Relaxed structures from a DFT study of Re on B's site in BN (P63/mmc)

They can include metastable forms and reference structures, such as a clean host or a free molecule. Learned potentials proposed many of the starting structures, and made any amorphous part.

A periodic cell (B99N100Re, charge +1, atomic moments summing to 0.9 μB), relaxed in r2SCAN+rVV10:
200
Lattice="12.5026 0 0 6.2513 10.8276 0 0 0 13.0573" pbc="T T T"
Re 12.488 1.43 0.325
N 1.364 0.646 1.364
N 11.148 0.663 1.442
N 12.492 3.028 1.359
B 2.542 1.442 1.587
B 9.953 1.445 1.598
N 2.499 2.888 1.598
N 9.998 2.894 1.576
B 8.742 3.615 1.639
B 13.771 3.649 1.587
B 11.222 3.666 1.568
N 6.249 5.053 1.633
B 7.497 5.773 1.648
B 6.25 7.93 1.639
N 6.254 9.378 1.575
B 7.534 10.054 1.568
B 17.48 10.066 1.598
N 3.772 0.719 1.701
N 6.25 0.722 1.697
N 8.726 0.72 1.711
B 5.012 1.448 1.695
B 7.487 1.448 1.696
N 5 2.89 1.664
N 7.498 2.891 1.658
B 3.753 3.613 1.654
B 6.249 3.612 1.653
N 3.751 5.054 1.666
N 8.747 5.055 1.654
N 11.239 5.085 1.704
N 13.759 5.074 1.704
B 5.001 5.773 1.654
B 9.989 5.789 1.694
B 12.502 5.791 1.705
B 15.01 5.784 1.7
N 5 7.215 1.66
N 7.5 7.215 1.653
N 10.004 7.221 1.695
N 12.503 7.226 1.698
N 15.002 7.219 1.704
B 8.756 7.924 1.691
B 11.253 7.942 1.698
B 13.753 7.942 1.704
B 16.249 7.928 1.7
N 8.771 9.359 1.7
N 11.257 9.383 1.694
N 13.749 9.383 1.703
N 16.239 9.366 1.712
B 10.013 10.099 1.7
B 12.503 10.106 1.7
B 14.993 10.101 1.713
N 12.503 1.444 4.849
B 1.25 0.723 4.858
B 3.752 0.722 4.888
B 6.252 0.723 4.907
B 8.752 0.723 4.893
B 11.254 0.723 4.86
N 2.501 1.444 4.867
N 5.002 1.444 4.899
N 7.502 1.444 4.9
N 10.003 1.444 4.87
B 2.502 2.888 4.875
B 5.002 2.888 4.896
B 7.502 2.888 4.896
B 10.003 2.888 4.875
B 12.503 2.887 4.86
N 3.752 3.61 4.888
N 6.252 3.61 4.897
N 8.753 3.61 4.886
N 11.253 3.61 4.867
N 13.753 3.61 4.868
B 3.752 5.054 4.898
B 6.252 5.054 4.897
B 8.752 5.054 4.894
B 11.253 5.054 4.889
B 13.754 5.054 4.891
N 5.002 5.775 4.898
N 7.502 5.775 4.895
N 10.003 5.775 4.897
N 12.503 5.775 4.898
N 15.004 5.775 4.902
B 5.002 7.219 4.897
B 7.502 7.219 4.894
B 10.003 7.219 4.904
B 12.503 7.219 4.912
B 15.004 7.219 4.91
N 6.252 7.941 4.887
N 8.752 7.941 4.896
N 11.253 7.941 4.911
N 13.753 7.941 4.914
N 16.254 7.941 4.902
B 6.252 9.384 4.875
B 8.753 9.384 4.887
B 11.253 9.384 4.91
B 13.754 9.384 4.913
B 16.254 9.384 4.893
N 7.502 10.107 4.865
N 10.003 10.106 4.896
N 12.503 10.106 4.912
N 15.004 10.106 4.902
N 17.504 10.106 4.87
N 1.25 0.722 8.109
N 3.751 0.722 8.12
N 6.252 0.722 8.14
N 8.752 0.722 8.132
N 11.253 0.722 8.112
B 2.503 1.444 8.104
B 5.002 1.444 8.128
B 7.501 1.444 8.134
B 10.001 1.444 8.114
B 12.502 1.444 8.094
N 2.501 2.888 8.111
N 5.002 2.888 8.133
N 7.502 2.888 8.136
N 10.002 2.888 8.117
N 12.503 2.888 8.11
B 3.753 3.611 8.121
B 6.252 3.61 8.136
B 8.751 3.61 8.125
B 11.251 3.611 8.107
B 13.755 3.611 8.105
N 3.751 5.053 8.133
N 6.252 5.053 8.14
N 8.752 5.053 8.131
N 11.253 5.053 8.12
N 13.753 5.053 8.121
B 5.002 5.775 8.135
B 7.502 5.775 8.133
B 10.002 5.776 8.125
B 12.503 5.776 8.123
B 15.004 5.776 8.129
N 5.001 7.219 8.136
N 7.502 7.219 8.131
N 10.003 7.219 8.134
N 12.503 7.219 8.139
N 15.004 7.219 8.141
B 6.252 7.939 8.124
B 8.752 7.94 8.125
B 11.253 7.941 8.136
B 13.753 7.941 8.141
B 16.253 7.94 8.134
N 6.252 9.384 8.116
N 8.752 9.384 8.12
N 11.253 9.384 8.139
N 13.753 9.384 8.146
N 16.254 9.384 8.131
B 7.502 10.104 8.107
B 10.003 10.106 8.122
B 12.503 10.106 8.14
B 15.003 10.106 8.134
B 17.503 10.104 8.114
B 1.292 0.699 11.198
N 12.508 1.447 11.229
B 12.503 2.935 11.197
B 3.764 0.718 11.343
B 11.222 0.705 11.296
N 2.509 1.446 11.258
N 9.995 1.45 11.317
B 2.514 2.895 11.278
B 9.989 2.896 11.296
N 11.247 3.617 11.255
N 13.758 3.616 11.258
B 11.249 5.067 11.336
B 13.756 5.067 11.343
B 6.251 9.369 11.296
B 8.762 9.376 11.337
N 7.505 10.098 11.255
N 17.505 10.098 11.317
B 6.252 0.721 11.42
B 8.742 0.721 11.384
N 5.002 1.444 11.396
N 7.5 1.444 11.411
B 5.004 2.887 11.389
B 7.498 2.888 11.394
N 3.752 3.611 11.36
N 6.25 3.61 11.41
N 8.749 3.612 11.361
B 3.752 5.057 11.389
B 6.251 5.053 11.407
B 8.75 5.057 11.382
N 5 5.775 11.411
N 7.501 5.775 11.404
N 10.002 5.777 11.388
N 12.502 5.776 11.375
N 15.003 5.777 11.397
B 4.999 7.216 11.395
B 7.504 7.216 11.382
B 10.004 7.22 11.406
B 12.503 7.223 11.42
B 15.002 7.221 11.421
N 6.252 7.937 11.361
N 8.753 7.939 11.388
N 11.253 7.941 11.428
N 13.753 7.941 11.439
N 16.252 7.94 11.412
B 11.256 9.383 11.42
B 13.752 9.384 11.438
B 16.247 9.377 11.384
N 10.003 10.106 11.375
N 12.503 10.106 11.438
N 15.004 10.107 11.418

A periodic cell (B47N48Re, charge +2, net moment 2 μB), relaxed in HSE06:
96
Lattice="3.7508 -6.4965 6.5286 -7.5016 0 6.5286 -5.001 -8.662 0" pbc="T T T"
N -3.749 -3.59 1.524
B -2.497 -2.89 1.524
N -2.517 -1.457 1.52
B -3.719 -9.45 1.628
B -2.43 -7.215 1.63
N -2.499 -5.775 1.624
B -3.717 -5.003 1.609
B -1.238 -5.05 1.591
N -1.25 -3.611 1.568
B 0.003 -2.903 1.59
N 0 -1.448 1.621
B -1.277 -0.778 1.603
N -6.363 -7.999 1.766
N -3.64 -8.006 1.787
N -5.008 -5.649 1.775
Re -5.007 -7.224 2.736
N -5 -7.219 4.847
B -3.748 -12.274 4.896
N -2.498 -11.553 4.9
N -5.002 -11.549 4.912
B -7.516 -10.112 4.919
B -2.485 -10.118 4.915
N -8.754 -9.383 4.896
N -1.246 -9.386 4.889
B -8.77 -7.944 4.915
B -1.231 -7.947 4.903
N -2.494 -7.219 4.945
N 0.003 -7.218 4.875
B -7.514 -5.767 4.945
B -2.489 -5.768 4.944
B 0.004 -5.775 4.885
N -1.251 -5.052 4.903
N 1.25 -5.052 4.884
N -6.254 -5.047 4.948
N -3.749 -5.048 4.949
B -6.257 -3.591 4.907
B -3.752 -3.593 4.917
B -1.251 -3.609 4.906
N -5.002 -2.885 4.892
N -2.502 -2.886 4.903
B -5.008 -1.44 4.88
B -5 -10.119 4.95
N -6.254 -9.387 4.953
N -3.746 -9.389 4.953
B -6.3 -7.967 4.989
B -3.701 -7.969 4.987
N -7.507 -7.218 4.952
B -5.002 -5.718 4.987
B -3.826 -13.706 8.147
N -6.259 -12.271 8.132
B -7.506 -11.552 8.135
B -5.022 -11.54 8.137
N -9.983 -10.133 8.099
N -7.498 -10.11 8.128
N -5.007 -10.102 8.125
N -2.519 -10.076 8.081
B -8.736 -9.395 8.111
B -6.253 -9.383 8.128
B -3.771 -9.363 8.104
B -1.258 -9.368 8.07
N -8.721 -7.946 8.098
N -6.244 -7.939 8.111
N -3.759 -7.929 8.101
N -1.259 -7.936 8.079
B -7.479 -7.216 8.114
B -5.003 -7.211 8.13
B -2.509 -7.213 8.105
B -0.017 -7.221 8.068
N -7.5 -5.775 8.124
N -5.008 -5.773 8.126
N -2.515 -5.776 8.118
N -0.036 -5.775 8.081
B -6.252 -5.053 8.134
B -3.758 -5.056 8.135
B -1.28 -5.048 8.108
N -6.252 -3.613 8.129
N -3.749 -3.619 8.132
B -4.992 -2.911 8.119
N -3.761 -12.267 8.163
B -2.548 -11.49 8.151
B -7.507 -14.436 11.404
N -8.753 -13.715 11.407
N -6.254 -13.715 11.425
B -8.748 -12.276 11.409
B -6.254 -12.272 11.416
N -7.5 -11.551 11.409
N -5 -11.55 11.429
B -7.495 -10.109 11.4
B -5.001 -10.103 11.405
N -6.249 -9.384 11.389
N -3.752 -9.38 11.406
B -6.247 -7.941 11.389
B -3.753 -7.936 11.393
N -5.001 -7.216 11.392
N -2.502 -7.217 11.401
B -5.001 -5.774 11.399

A periodic cell (B47N48Re, charge +1, net moment 1 μB), relaxed in HSE06:
96
Lattice="3.7508 -6.4965 6.5286 -7.5016 0 6.5286 -5.001 -8.662 0" pbc="T T T"
N -3.638 -8.017 1.43
B -3.713 -9.44 1.596
B -2.453 -7.225 1.624
N -2.498 -5.777 1.644
B -3.731 -5.015 1.64
N 0.005 -1.451 1.613
B -1.273 -0.761 1.636
B -1.244 -5.055 1.683
N -1.248 -3.613 1.702
B -2.497 -2.89 1.75
B 0.003 -2.898 1.665
N -3.747 -3.592 1.754
N -2.514 -1.458 1.752
B -3.764 -12.265 4.837
N -2.505 -11.543 4.8
N -5.003 -11.548 4.884
B -7.498 -10.109 4.92
B -5.003 -10.102 4.895
B -2.506 -10.091 4.857
N -8.75 -9.386 4.901
N -6.251 -9.384 4.911
N -3.752 -9.381 4.887
N -1.252 -9.382 4.887
B -8.737 -7.946 4.871
B -6.247 -7.941 4.905
B -3.753 -7.936 4.907
B -1.254 -7.937 4.914
N -7.499 -7.219 4.893
N -5.001 -7.219 4.912
N -2.501 -7.218 4.918
N -0.001 -7.217 4.918
B -7.498 -5.777 4.891
B -5.001 -5.778 4.917
B -2.504 -5.776 4.927
B -0.011 -5.776 4.902
N -6.251 -5.055 4.906
N -3.751 -5.055 4.928
N -1.253 -5.054 4.921
N 1.245 -5.05 4.857
B -6.249 -3.614 4.902
B -3.749 -3.614 4.93
B -1.253 -3.61 4.916
N -5 -2.891 4.915
N -2.5 -2.889 4.933
B -4.99 -1.455 4.88
Re -1.254 -13.731 6.951
N -1.26 -12.132 7.95
N -2.609 -14.497 8.013
B -3.801 -13.713 8.148
N -3.756 -12.262 8.128
B -2.531 -11.489 8.128
N -6.253 -12.27 8.185
B -7.498 -11.551 8.186
B -5.009 -11.541 8.172
N -9.976 -10.139 8.221
N -7.493 -10.11 8.193
N -5.002 -10.1 8.19
N -2.518 -10.069 8.245
B -8.736 -9.394 8.211
B -6.248 -9.382 8.192
B -3.765 -9.361 8.218
N -8.723 -7.947 8.23
N -6.242 -7.94 8.202
N -3.755 -7.926 8.21
B -7.482 -7.22 8.217
B -5.001 -7.212 8.195
B -2.503 -7.216 8.218
N -7.499 -5.777 8.208
N -5.005 -5.772 8.194
N -2.509 -5.776 8.21
N -0.03 -5.775 8.243
B -6.253 -5.054 8.194
B -3.754 -5.059 8.184
B -1.268 -5.05 8.212
N -6.248 -3.614 8.193
N -3.742 -3.622 8.2
B -4.988 -2.91 8.204
B -1.254 -9.371 8.258
N -1.255 -7.935 8.25
B -0.009 -7.219 8.257
B -7.46 -14.461 11.303
N -8.747 -13.711 11.341
N -6.244 -13.714 11.344
B -8.752 -12.222 11.287
N -7.497 -11.543 11.334
N -2.497 -7.226 11.349
B -6.241 -12.266 11.351
N -5 -11.549 11.4
B -7.502 -10.092 11.392
B -5.002 -10.106 11.413
N -6.252 -9.383 11.422
N -3.751 -9.386 11.412
B -3.751 -7.954 11.374
B -6.26 -7.944 11.423
N -5.001 -7.225 11.388
B -5.033 -5.792 11.373

A periodic cell (B47N48Re), relaxed in HSE06:
96
Lattice="3.7508 -6.4965 6.5286 -7.5016 0 6.5286 -5.001 -8.662 0" pbc="T T T"
N -3.628 -8.011 1.362
B -3.717 -9.417 1.567
B -2.455 -7.231 1.572
N -2.498 -5.775 1.596
B -3.741 -5.015 1.589
N 0.002 -1.446 1.589
B -1.278 -0.749 1.584
B -1.25 -5.054 1.669
N -1.249 -3.61 1.704
B 0.001 -2.888 1.663
N -3.747 -3.591 1.765
B -2.501 -2.887 1.76
N -2.515 -1.456 1.76
B -3.763 -12.264 4.845
N -2.511 -11.542 4.843
N 1.239 -5.047 4.845
N -5.007 -11.545 4.882
B -7.501 -10.105 4.925
B -5.004 -10.101 4.898
B -2.505 -10.099 4.889
N -8.751 -9.384 4.924
N -6.252 -9.382 4.914
N -3.753 -9.381 4.9
N -1.25 -9.384 4.918
B -8.744 -7.94 4.894
B -6.248 -7.939 4.905
B -3.752 -7.938 4.908
B -1.252 -7.94 4.924
N -7.497 -7.218 4.899
N -5 -7.218 4.907
N -2.501 -7.218 4.921
N -0.001 -7.219 4.921
B -7.496 -5.776 4.892
B -4.999 -5.777 4.912
B -2.502 -5.776 4.923
B -0.007 -5.775 4.898
N -6.248 -5.055 4.907
N -3.75 -5.054 4.926
N -1.253 -5.052 4.916
B -6.248 -3.614 4.908
B -3.75 -3.612 4.931
B -1.254 -3.608 4.911
N -4.999 -2.891 4.928
N -2.502 -2.887 4.934
B -4.997 -1.45 4.911
Re -1.245 -13.715 6.814
N -2.623 -14.506 7.881
N -1.252 -12.129 7.882
B -3.795 -13.725 8.09
N -3.754 -12.269 8.097
B -2.514 -11.505 8.094
N -6.252 -12.272 8.195
B -7.497 -11.553 8.203
B -5 -11.549 8.172
N -9.979 -10.132 8.231
N -7.492 -10.112 8.212
N -5.001 -10.105 8.202
B -8.737 -9.393 8.224
B -6.246 -9.386 8.21
B -3.76 -9.369 8.232
N -8.718 -7.947 8.237
N -6.241 -7.942 8.216
N -3.756 -7.93 8.224
B -7.483 -7.22 8.226
B -5 -7.213 8.208
B -2.506 -7.216 8.235
N -7.5 -5.776 8.207
N -5.006 -5.772 8.195
N -2.511 -5.776 8.213
N -0.032 -5.777 8.246
B -6.255 -5.052 8.201
B -3.755 -5.057 8.196
B -1.267 -5.053 8.224
N -6.249 -3.611 8.199
N -3.744 -3.619 8.202
B -4.99 -2.903 8.215
N -2.515 -10.077 8.253
B -1.254 -9.373 8.273
N -1.259 -7.935 8.27
B -0.011 -7.22 8.268
N -8.752 -13.716 11.207
B -7.482 -14.448 11.379
N -6.239 -13.709 11.38
B -6.239 -12.266 11.376
B -8.752 -12.249 11.367
N -7.491 -11.544 11.377
N -4.995 -11.548 11.405
B -7.5 -10.102 11.427
B -5 -10.107 11.42
N -6.25 -9.385 11.439
N -3.749 -9.39 11.419
B -3.75 -7.954 11.388
B -6.254 -7.944 11.43
N -5.001 -7.231 11.383
N -2.5 -7.232 11.392
B -5.021 -5.786 11.369

A periodic cell (B47N48Re, charge -1, net moment 1 μB), relaxed in HSE06:
96
Lattice="3.7508 -6.4965 6.5286 -7.5016 0 6.5286 -5.001 -8.662 0" pbc="T T T"
N -3.657 -7.999 1.479
B -3.728 -9.401 1.621
B -2.479 -7.233 1.616
N -2.499 -5.772 1.597
B -3.756 -5.021 1.588
N -0.002 -1.453 1.603
B -1.277 -0.736 1.605
B -1.256 -5.055 1.658
N -1.254 -3.611 1.695
B -0.003 -2.887 1.659
N -3.753 -3.588 1.775
B -2.506 -2.886 1.764
N -2.52 -1.455 1.775
B -3.764 -12.263 4.831
N -2.518 -11.537 4.828
N 1.231 -5.044 4.827
N -5.012 -11.542 4.867
B -7.504 -10.103 4.921
B -5.005 -10.1 4.888
B -2.507 -10.105 4.876
N -8.753 -9.382 4.92
N -6.254 -9.38 4.911
N -3.755 -9.379 4.893
N -1.25 -9.384 4.911
B -8.746 -7.935 4.882
B -6.247 -7.937 4.899
B -3.751 -7.938 4.904
B -1.248 -7.942 4.919
N -7.495 -7.217 4.891
N -4.999 -7.217 4.913
N -2.499 -7.219 4.921
N 0 -7.218 4.914
B -7.495 -5.775 4.88
B -4.998 -5.778 4.909
B -2.502 -5.777 4.918
B -0.004 -5.771 4.883
N -6.246 -5.055 4.901
N -3.75 -5.055 4.925
N -1.256 -5.051 4.906
B -6.248 -3.614 4.898
B -3.751 -3.612 4.927
B -1.256 -3.607 4.901
N -4.999 -2.892 4.923
N -2.503 -2.885 4.931
B -5.002 -1.449 4.903
Re -1.226 -13.739 6.73
N -2.61 -14.506 7.909
N -1.25 -12.13 7.87
B -3.778 -13.731 8.084
N -3.756 -12.269 8.072
B -2.503 -11.515 8.075
N -6.254 -12.272 8.18
B -7.5 -11.553 8.195
B -4.998 -11.552 8.152
N -7.495 -10.111 8.205
N -5.003 -10.105 8.186
B -8.743 -9.391 8.236
B -6.249 -9.386 8.198
B -3.759 -9.372 8.223
N -6.246 -7.942 8.202
N -3.759 -7.931 8.215
B -7.492 -7.221 8.219
B -5.004 -7.214 8.197
B -2.508 -7.214 8.23
N -7.502 -5.777 8.193
N -5.007 -5.774 8.178
N -2.512 -5.775 8.199
N -0.03 -5.777 8.244
B -6.257 -5.052 8.19
B -3.757 -5.055 8.185
B -1.265 -5.053 8.214
N -6.251 -3.613 8.19
N -3.747 -3.617 8.188
B -4.995 -2.899 8.216
N -9.983 -10.129 8.251
N -2.516 -10.078 8.253
B -1.257 -9.373 8.277
N -8.726 -7.948 8.251
N -1.263 -7.933 8.271
B -0.012 -7.218 8.274
N -8.752 -13.715 11.15
B -7.489 -14.442 11.411
N -6.233 -13.706 11.367
B -8.756 -12.265 11.422
B -6.241 -12.264 11.365
N -7.487 -11.54 11.365
N -4.991 -11.547 11.387
B -7.498 -10.108 11.413
B -4.999 -10.107 11.405
N -6.249 -9.385 11.422
N -3.748 -9.392 11.405
B -3.751 -7.953 11.38
B -6.248 -7.943 11.417
N -5.002 -7.235 11.373
N -2.499 -7.238 11.381
B -5.011 -5.775 11.418

A periodic cell (B47N48Re, charge -2), relaxed in HSE06:
96
Lattice="3.7508 -6.4965 6.5286 -7.5016 0 6.5286 -5.001 -8.662 0" pbc="T T T"
N -6.324 -7.983 1.523
N -3.678 -7.984 1.534
N -5.002 -5.685 1.512
B -3.729 -9.38 1.637
B -2.495 -7.239 1.633
N -2.497 -5.774 1.612
B -1.259 -5.056 1.648
B -3.767 -5.041 1.645
B -0.001 -2.88 1.648
N 0.001 -1.45 1.612
B -1.267 -0.714 1.649
N -1.25 -3.61 1.679
B -2.504 -2.885 1.747
N -3.749 -3.593 1.771
N -2.513 -1.454 1.769
B -3.764 -12.263 4.834
N -2.528 -11.529 4.842
N 1.218 -5.041 4.839
N -5.017 -11.54 4.853
B -7.506 -10.101 4.907
B -5.008 -10.099 4.873
B -2.51 -10.105 4.869
N -8.75 -9.384 4.91
N -6.255 -9.38 4.899
N -3.759 -9.376 4.879
N -1.251 -9.383 4.901
B -8.746 -7.933 4.87
B -6.246 -7.937 4.879
B -3.753 -7.937 4.886
B -1.248 -7.943 4.906
N -7.49 -7.216 4.874
N -4.999 -7.217 4.909
N -2.501 -7.218 4.909
N -0.002 -7.219 4.902
B -7.494 -5.776 4.858
B -4.998 -5.779 4.886
B -2.503 -5.777 4.901
B -0.005 -5.768 4.874
N -6.244 -5.057 4.883
N -3.75 -5.055 4.909
N -1.262 -5.05 4.887
B -6.247 -3.616 4.875
B -3.751 -3.614 4.907
B -1.257 -3.606 4.884
N -4.997 -2.898 4.899
N -2.505 -2.886 4.915
B -5.004 -1.451 4.887
Re -1.25 -13.708 6.69
N -3.755 -12.269 8.118
B -3.755 -13.735 8.156
N -6.252 -12.273 8.18
B -7.497 -11.554 8.194
B -4.992 -11.556 8.16
B -2.488 -11.534 8.155
N -9.983 -10.126 8.249
N -7.492 -10.111 8.193
N -5 -10.105 8.178
B -8.743 -9.389 8.229
B -6.246 -9.386 8.186
B -3.753 -9.376 8.218
N -8.726 -7.947 8.245
N -6.244 -7.942 8.185
N -3.755 -7.933 8.202
B -7.493 -7.22 8.205
B -5 -7.214 8.188
B -2.503 -7.216 8.226
N -7.5 -5.776 8.178
N -5.004 -5.774 8.174
N -2.508 -5.776 8.197
B -6.254 -5.052 8.183
B -3.753 -5.056 8.194
B -1.258 -5.056 8.222
N -6.249 -3.612 8.181
N -3.745 -3.617 8.187
B -4.994 -2.895 8.215
N -2.512 -10.083 8.265
B -1.253 -9.378 8.275
N -1.258 -7.936 8.258
B -0.005 -7.218 8.273
N -0.024 -5.777 8.26
N -8.751 -13.717 11.21
N -6.219 -13.705 11.372
B -6.24 -12.267 11.359
N -7.477 -11.532 11.367
N -4.986 -11.548 11.363
B -7.495 -10.11 11.395
B -4.996 -10.109 11.376
N -6.246 -9.387 11.388
N -3.745 -9.397 11.378
B -3.749 -7.952 11.373
B -6.245 -7.946 11.398
N -2.493 -7.251 11.382
N -5.004 -7.249 11.373
B -7.483 -14.446 11.539
B -8.753 -12.254 11.534
B -5.018 -5.782 11.535

A periodic cell (B47N48Re, charge +4), relaxed in HSE06:
96
Lattice="3.7508 -6.4965 6.5286 -7.5016 0 6.5286 -5.001 -8.662 0" pbc="T T T"
B -2.488 -2.896 1.539
N -2.518 -1.46 1.532
B -3.714 -9.5 1.608
B -2.384 -7.195 1.626
N -2.493 -5.774 1.605
B -3.675 -4.98 1.605
B -1.217 -5.048 1.575
N -3.748 -3.59 1.554
N -1.248 -3.613 1.56
B 0.011 -2.922 1.567
N 0.001 -1.454 1.581
B -1.278 -0.826 1.565
N -6.373 -8.005 1.758
N -3.633 -8.012 1.812
N -5.009 -5.641 1.802
Re -5.018 -7.226 2.59
N -4.999 -7.218 4.643
B -3.749 -12.275 4.911
N -2.498 -11.553 4.93
N -5.002 -11.548 4.906
B -7.517 -10.114 4.917
B -5 -10.12 4.915
B -2.483 -10.121 4.922
N -8.754 -9.382 4.912
N -6.253 -9.385 4.9
N -3.747 -9.388 4.908
N -1.246 -9.387 4.915
B -6.312 -7.973 4.901
B -3.688 -7.975 4.905
B -8.773 -7.945 4.916
B -1.228 -7.948 4.914
N -7.506 -7.218 4.901
N -2.494 -7.219 4.908
N 0.005 -7.219 4.906
B -7.515 -5.765 4.909
B -2.487 -5.767 4.918
B 0.003 -5.776 4.904
B -5.001 -5.702 4.901
N -1.252 -5.053 4.903
N 1.249 -5.052 4.92
N -6.253 -5.047 4.895
N -3.749 -5.048 4.904
B -6.257 -3.587 4.908
B -3.752 -3.59 4.917
B -1.251 -3.609 4.909
N -5.002 -2.884 4.904
N -2.501 -2.886 4.91
B -5.008 -1.44 4.906
B -3.872 -13.684 8.11
N -6.263 -12.269 8.135
N -3.768 -12.263 8.118
B -7.512 -11.551 8.147
B -5.043 -11.527 8.115
B -2.591 -11.463 8.129
N -9.98 -10.135 8.123
N -7.499 -10.108 8.141
N -5.01 -10.097 8.125
N -2.519 -10.073 8.1
B -8.725 -9.4 8.131
B -6.256 -9.376 8.139
B -3.783 -9.353 8.12
B -1.259 -9.359 8.092
N -8.717 -7.947 8.125
N -6.242 -7.938 8.126
N -3.758 -7.928 8.122
N -1.259 -7.936 8.102
B -7.465 -7.212 8.131
B -5.002 -7.208 8.149
B -2.516 -7.208 8.129
B -0.026 -7.224 8.078
N -7.495 -5.775 8.125
N -5.005 -5.774 8.147
N -2.516 -5.776 8.14
N -0.04 -5.777 8.089
B -6.242 -5.059 8.143
B -1.294 -5.042 8.123
N -6.249 -3.617 8.129
B -4.988 -2.925 8.136
B -3.759 -5.057 8.157
N -3.749 -3.62 8.153
B -7.508 -14.438 11.439
B -8.748 -12.277 11.442
B -6.254 -12.272 11.436
N -7.499 -11.552 11.45
N -4.999 -11.55 11.432
B -7.493 -10.11 11.431
B -5.002 -10.102 11.424
N -6.249 -9.385 11.426
N -3.752 -9.38 11.43
B -6.246 -7.942 11.426
B -3.753 -7.936 11.428
N -5 -7.217 11.442
N -2.502 -7.217 11.444
B -5.001 -5.775 11.437
N -8.753 -13.716 11.457
N -6.255 -13.715 11.453

A periodic cell (B47N48Re, charge -4), relaxed in HSE06:
96
Lattice="3.7508 -6.4965 6.5286 -7.5016 0 6.5286 -5.001 -8.662 0" pbc="T T T"
Re -4.538 -6.966 0.941
B -1.285 -5.063 1.622
N -3.766 -3.594 1.598
N -1.267 -3.613 1.607
B -2.527 -2.889 1.607
B -0.013 -2.861 1.625
N -2.526 -1.451 1.623
B -1.27 -0.703 1.584
B -3.754 -9.282 1.741
N -0.013 -1.43 1.683
N -2.536 -5.795 1.8
B -2.526 -7.287 1.873
B -3.821 -5.043 1.875
N -5.017 -5.58 2.546
N -3.579 -8.057 2.559
B -3.763 -7.973 4.168
B -5.026 -5.781 4.159
N -5.028 -7.239 4.525
N -3.762 -9.419 4.688
B -6.227 -7.925 4.701
N -2.495 -7.22 4.671
N -3.744 -5.055 4.658
N -6.276 -5.045 4.66
B -4.999 -10.108 4.802
N -6.26 -9.392 4.803
B -1.276 -7.938 4.812
N -7.508 -7.214 4.784
B -7.501 -5.768 4.758
B -2.519 -5.792 4.753
B -6.26 -3.63 4.781
B -3.754 -3.639 4.779
N -5.005 -2.896 4.8
N -5.01 -11.559 4.927
B -7.504 -10.103 4.87
B -2.531 -10.119 4.886
N -8.755 -9.386 4.926
N -1.26 -9.386 4.861
B -8.758 -7.922 4.916
N -0.002 -7.218 4.916
N -1.254 -5.059 4.91
B -1.255 -3.616 4.907
N -2.504 -2.894 4.88
B -5.012 -1.452 4.95
B -3.744 -12.259 5.034
B -0.004 -5.775 4.955
N 1.246 -5.055 5.043
N -2.52 -11.54 5.107
N -6.246 -0.743 5.098
B 2.493 -5.779 5.155
B -1.249 -12.245 5.5
N -2.545 -14.464 7.931
B -3.74 -13.741 8.125
N -6.249 -12.282 8.14
B -7.497 -11.559 8.106
N -10.003 -10.094 8.061
N -7.491 -10.12 8.085
N -4.994 -10.119 8.101
N -2.493 -10.119 8.057
B -8.748 -9.393 8.086
B -6.241 -9.398 8.078
B -3.733 -9.407 8.055
B -1.262 -9.383 8.092
N -8.737 -7.958 8.114
N -6.251 -7.949 8.06
N -3.758 -7.949 8.066
N -1.272 -7.935 8.097
B -7.513 -7.232 8.078
B -5.005 -7.226 8.058
B -2.516 -7.219 8.091
B -0.017 -7.223 8.141
N -7.52 -5.779 8.103
N -5.015 -5.777 8.091
N -2.521 -5.774 8.123
B -6.269 -5.048 8.093
B -3.767 -5.048 8.097
N -6.263 -3.605 8.116
N -3.759 -3.605 8.09
B -5.013 -2.861 8.08
N -3.739 -12.29 8.217
B -4.973 -11.572 8.155
N -0.024 -5.786 8.176
B -1.259 -5.063 8.162
B -2.416 -11.603 8.275
N -5.007 -11.54 11.375
B -5.004 -10.103 11.389
N -6.254 -9.376 11.399
N -3.754 -9.382 11.405
B -6.26 -12.269 11.5
B -7.512 -10.118 11.451
B -6.253 -7.937 11.461
B -3.732 -7.939 11.536
N -5 -7.22 11.547
N -6.236 -13.704 11.563
N -7.493 -11.534 11.572
N -8.766 -13.724 11.853
B -7.473 -14.442 12.027
